PdPt5Sn8 (P2/m)

PdPt5Sn8 was modelled from Pt3Sn4 (R-3m) by replacing 16.7% of the Pt by Pd in an ordered pattern.

How was it computed?
PBEsol: plane-wave DFT (VASP), gave the structure
MACE-MPA-0: machine-learned potential, relaxed for itself

Computing times, on virtual CPUs of a shared Intel Xeon server
Method | k-points | One run
PBEsol (VASP) | 10×6×5 | 3.3 min on 12 CPUs
r2SCAN (VASP) | 10×6×5 | 4.5 min on 16 CPUs
MACE-MPA-0 | n/a | under 1 s on 1 CPU
One run is the wall time to compute the 14-atom cell from scratch, at fixed geometry with those k-points, plus any analysis of its bands, orbitals and charges, which differs between methods.

The density of states is a broadened average over interpolated bands, and can be 20% or more from the value at the Fermi level itself.

Where are the atoms?
The crystal is monoclinic, P2/m (No. 10), with a = 7.420 Å, b = 4.277 Å, c = 9.570 Å, β = 104.9°. Its sites are Sn 2m (0.199, 0, 0.600), 2n (0.300, 1/2, 0.400), 2n (0.120, 1/2, 0.860), 2m (0.380, 0, 0.139); Pd 1a (0, 0, 0); Pt 1e (1/2, 1/2, 0), 2m (0.098, 0, 0.293), 2n (0.599, 1/2, 0.295).

What does the calculation predict?
Property | Method and value
Formation energy (eV/atom) | PBEsol gives −0.537, MACE-MPA-0 gives −0.513
Volume per atom (Å³) | PBEsol gives 20.97, MACE-MPA-0 gives 21.87
Bulk modulus (GPa) | MACE-MPA-0 gives 98
Density of states within 0.4 eV of E_F (states/eV per atom) | PBEsol gives 0.33

It has no band gap in PBEsol, and the states at the Fermi level are mainly Pt d and Sn p.

What is known of its stability?
At 0 K, MACE-MPA-0 finds no imaginary vibration in a supercell of 28 atoms. Its PBEsol energy of mixing from Pt3Sn4 and Pd3Sn4 in the R-3m structure is −4 meV/atom.